Relaxed structures: In6Ga2PtO8

In In6Ga2PtO8, one In atom in 12 was replaced by Co, Hg or Tl. All runs used one cell of 34 atoms, in which the atoms and the lattice relaxed.

In6Ga2PtO8 (Fm-3m), relaxed in r2SCAN:
{"group": "Fm-3m", "cell": {"a": 10.029}, "sites": [["Ga", "8c", 0.25, 0.25, 0.25], ["In", "24e", 0, 0, 0.2536], ["O", "32f", 0.1413, 0.1413, 0.3587], ["Pt", "4a", 0, 0, 0]]}

Co substituting for In in In6Ga2PtO8 (Fm-3m), 1 in 12, spin-polarized, relaxed in r2SCAN:
{"group": "P4mm", "cell": {"a": 7.082, "c": 9.906}, "sites": [["Co", "1a", 0, 0, 0.2662], ["Ga", "2c", 0, 0.5, 0.2494], ["Ga", "2c", 0, 0.5, 0.7491], ["In", "1a", 0, 0, 0.7503], ["In", "1b", 0.5, 0.5, 0.2457], ["In", "1b", 0.5, 0.5, 0.755], ["In", "4d", 0.245, 0.245, 0.4957], ["In", "4d", 0.2533, 0.2533, 0.0024], ["O", "4e", 0, 0.2761, 0.3525], ["O", "4e", 0, 0.2813, 0.6413], ["O", "4f", 0.2167, 0.5, 0.8597], ["O", "4f", 0.2185, 0.5, 0.1413], ["Pt", "1a", 0, 0, 0.0137], ["Pt", "1b", 0.5, 0.5, 0.5002]]}

Co substituting for In in In6Ga2PtO8 (Fm-3m), 1 in 12, spin-polarized, relaxed in PBEsol:
{"group": "P4mm", "cell": {"a": 7.073, "c": 9.895}, "sites": [["Co", "1a", 0, 0, 0.266], ["Ga", "2c", 0, 0.5, 0.2496], ["Ga", "2c", 0, 0.5, 0.7483], ["In", "1a", 0, 0, 0.753], ["In", "1b", 0.5, 0.5, 0.2459], ["In", "1b", 0.5, 0.5, 0.7549], ["In", "4d", 0.2449, 0.2449, 0.4957], ["In", "4d", 0.2532, 0.2532, 0.0024], ["O", "4e", 0, 0.274, 0.3518], ["O", "4e", 0, 0.2807, 0.6406], ["O", "4f", 0.2169, 0.5, 0.8602], ["O", "4f", 0.219, 0.5, 0.1408], ["Pt", "1a", 0, 0, 0.0185], ["Pt", "1b", 0.5, 0.5, 0.5002]]}

Hg substituting for In in In6Ga2PtO8 (Fm-3m), 1 in 12, spin-polarized, relaxed in r2SCAN:
{"group": "P4mm", "cell": {"a": 7.098, "c": 10.09}, "sites": [["Ga", "2c", 0, 0.5, 0.2511], ["Ga", "2c", 0, 0.5, 0.7516], ["Hg", "1a", 0, 0, 0.2419], ["In", "1a", 0, 0, 0.7387], ["In", "1b", 0.5, 0.5, 0.246], ["In", "1b", 0.5, 0.5, 0.754], ["In", "4d", 0.2442, 0.2442, 0.4972], ["In", "4d", 0.2536, 0.2536, 0.0002], ["O", "4e", 0, 0.2836, 0.6421], ["O", "4e", 0, 0.2949, 0.3671], ["O", "4f", 0.2169, 0.5, 0.1416], ["O", "4f", 0.2181, 0.5, 0.8584], ["Pt", "1a", 0, 0, 0.9874], ["Pt", "1b", 0.5, 0.5, 0.5005]]}

Hg substituting for In in In6Ga2PtO8 (Fm-3m), 1 in 12, spin-polarized, relaxed in PBEsol:
{"group": "P4mm", "cell": {"a": 7.09, "c": 10.086}, "sites": [["Ga", "2c", 0, 0.5, 0.2515], ["Ga", "2c", 0, 0.5, 0.7512], ["Hg", "1a", 0, 0, 0.2413], ["In", "1a", 0, 0, 0.7389], ["In", "1b", 0.5, 0.5, 0.2467], ["In", "1b", 0.5, 0.5, 0.7539], ["In", "4d", 0.2446, 0.2446, 0.4972], ["In", "4d", 0.2536, 0.2536, 0.0007], ["O", "4e", 0, 0.2834, 0.6413], ["O", "4e", 0, 0.2933, 0.3668], ["O", "4f", 0.2173, 0.5, 0.1412], ["O", "4f", 0.2182, 0.5, 0.8592], ["Pt", "1a", 0, 0, 0.9875], ["Pt", "1b", 0.5, 0.5, 0.5007]]}

Tl substituting for In in In6Ga2PtO8 (Fm-3m), 1 in 12, relaxed in r2SCAN:
{"group": "P4mm", "cell": {"a": 7.103, "c": 10.076}, "sites": [["Ga", "2c", 0, 0.5, 0.2516], ["Ga", "2c", 0, 0.5, 0.75], ["In", "1a", 0, 0, 0.7419], ["In", "1b", 0.5, 0.5, 0.2465], ["In", "1b", 0.5, 0.5, 0.7522], ["In", "4d", 0.2466, 0.2466, 0.4998], ["In", "4d", 0.2547, 0.2547, 0.9983], ["O", "4e", 0, 0.282, 0.6433], ["O", "4e", 0, 0.2899, 0.3642], ["O", "4f", 0.2163, 0.5, 0.1408], ["O", "4f", 0.2178, 0.5, 0.8581], ["Pt", "1a", 0, 0, 0.9922], ["Pt", "1b", 0.5, 0.5, 0.4999], ["Tl", "1a", 0, 0, 0.2457]]}

Tl substituting for In in In6Ga2PtO8 (Fm-3m), 1 in 12, relaxed in PBEsol:
{"group": "P4mm", "cell": {"a": 7.098, "c": 10.068}, "sites": [["Ga", "2c", 0, 0.5, 0.2515], ["Ga", "2c", 0, 0.5, 0.7501], ["In", "1a", 0, 0, 0.7423], ["In", "1b", 0.5, 0.5, 0.2467], ["In", "1b", 0.5, 0.5, 0.7521], ["In", "4d", 0.2468, 0.2468, 0.4999], ["In", "4d", 0.2544, 0.2544, 0.9985], ["O", "4e", 0, 0.2816, 0.6427], ["O", "4e", 0, 0.2888, 0.3642], ["O", "4f", 0.217, 0.5, 0.1406], ["O", "4f", 0.2184, 0.5, 0.8584], ["Pt", "1a", 0, 0, 0.9926], ["Pt", "1b", 0.5, 0.5, 0.4999], ["Tl", "1a", 0, 0, 0.2461]]}
